Relaxed structures: ZrSiC2

In ZrSiC2, every Zr atom was replaced by Ti, V, Nb or Ta. Each began in the structure of ZrSiC2, and the atoms and the lattice relaxed within its symmetry.

VSiC2 (P63mc), held on the lattice of ZrSiC2, spin-polarized, relaxed in PBEsol:
{"group": "P6_3mc", "cell": {"a": 3.356, "c": 10.811}, "sites": [["C", "2a", 0, 0, 0.0059], ["C", "2b", "1/3", "2/3", 0.7467], ["Si", "2b", "1/3", "2/3", 0.5619], ["V", "2a", 0, 0, 0.3095]]}
